Relaxed structures: YScAlN3

In YScAlN3, every Al atom was replaced by Ga or In. Each began in the structure of YScAlN3, and the atoms and the lattice relaxed within its symmetry.

YScGaN3 (Pmmm), held on the lattice of YScAlN3, relaxed in PBE (VASP):
{"group": "Pmmm", "cell": {"a": 3.177, "b": 4.663, "c": 9.548}, "sites": [["Ga", "1a", 0, 0, 0], ["Ga", "1h", 0.5, 0.5, 0.5], ["N", "1d", 0.5, 0, 0.5], ["N", "1e", 0, 0.5, 0], ["N", "2r", 0, 0.5, 0.3502], ["N", "2s", 0.5, 0, 0.1667], ["Sc", "2q", 0, 0, 0.3411], ["Y", "2t", 0.5, 0.5, 0.1715]]}
